Relaxed structures: AuIn2

Biaxial strain was applied to AuIn2 in the (001) plane. Positive strain is tensile. The atoms and the rest of the lattice relaxed, so that the only stress is the imposed one.

AuIn2 (Fm-3m), relaxed in PBE+D3 (VASP):
{"group": "Fm-3m", "cell": {"a": 6.596}, "sites": [["Au", "4a", 0, 0, 0], ["In", "8c", 0.25, 0.25, 0.25]]}

AuIn2 (Fm-3m), -0.8% biaxial strain in the (001) plane, relaxed in PBEsol (our DFT code):
{"group": "I4/mmm", "cell": {"a": 4.59, "c": 6.622}, "sites": [["Au", "2a", 0, 0, 0], ["In", "4d", 0, 0.5, 0.25]]}

AuIn2 (Fm-3m), -0.8% biaxial strain in the (001) plane, relaxed in PBE+D3 (VASP):
{"group": "I4/mmm", "cell": {"a": 4.627, "c": 6.671}, "sites": [["Au", "2a", 0, 0, 0], ["In", "4d", 0, 0.5, 0.25]]}

AuIn2 (Fm-3m), -0.8% biaxial strain in the (001) plane, relaxed in r2SCAN (our DFT code):
{"group": "I4/mmm", "cell": {"a": 4.612, "c": 6.654}, "sites": [["Au", "2a", 0, 0, 0], ["In", "4d", 0, 0.5, 0.25]]}

AuIn2 (Fm-3m), +0.8% biaxial strain in the (001) plane, relaxed in PBEsol (our DFT code):
{"group": "I4/mmm", "cell": {"a": 4.665, "c": 6.471}, "sites": [["Au", "2a", 0, 0, 0], ["In", "4d", 0, 0.5, 0.25]]}

AuIn2 (Fm-3m), +0.8% biaxial strain in the (001) plane, relaxed in PBE+D3 (VASP):
{"group": "I4/mmm", "cell": {"a": 4.701, "c": 6.523}, "sites": [["Au", "2a", 0, 0, 0], ["In", "4d", 0, 0.5, 0.25]]}

AuIn2 (Fm-3m), +0.8% biaxial strain in the (001) plane, relaxed in r2SCAN (our DFT code):
{"group": "I4/mmm", "cell": {"a": 4.687, "c": 6.5}, "sites": [["Au", "2a", 0, 0, 0], ["In", "4d", 0, 0.5, 0.25]]}

AuIn2 (Fm-3m), +1.6% biaxial strain in the (001) plane, relaxed in PBEsol (our DFT code):
{"group": "I4/mmm", "cell": {"a": 4.702, "c": 6.421}, "sites": [["Au", "2a", 0, 0, 0], ["In", "4d", 0, 0.5, 0.25]]}

AuIn2 (Fm-3m), +1.6% biaxial strain in the (001) plane, relaxed in PBE+D3 (VASP):
{"group": "I4/mmm", "cell": {"a": 4.739, "c": 6.472}, "sites": [["Au", "2a", 0, 0, 0], ["In", "4d", 0, 0.5, 0.25]]}

AuIn2 (Fm-3m), +1.6% biaxial strain in the (001) plane, relaxed in r2SCAN (our DFT code):
{"group": "I4/mmm", "cell": {"a": 4.724, "c": 6.447}, "sites": [["Au", "2a", 0, 0, 0], ["In", "4d", 0, 0.5, 0.25]]}

AuIn2 (Fm-3m), +1.6% biaxial strain in the (001) plane, other dimensions held, relaxed in PBEsol (our DFT code):
{"group": "I4/mmm", "cell": {"a": 4.702, "c": 6.544}, "sites": [["Au", "2a", 0, 0, 0], ["In", "4d", 0, 0.5, 0.25]]}

AuIn2 (Fm-3m), +1.6% biaxial strain in the (001) plane, other dimensions held, relaxed in PBE+D3 (VASP):
{"group": "I4/mmm", "cell": {"a": 4.739, "c": 6.596}, "sites": [["Au", "2a", 0, 0, 0], ["In", "4d", 0, 0.5, 0.25]]}

AuIn2 (Fm-3m), +1.6% biaxial strain in the (001) plane, other dimensions held, relaxed in r2SCAN (our DFT code):
{"group": "I4/mmm", "cell": {"a": 4.724, "c": 6.575}, "sites": [["Au", "2a", 0, 0, 0], ["In", "4d", 0, 0.5, 0.25]]}
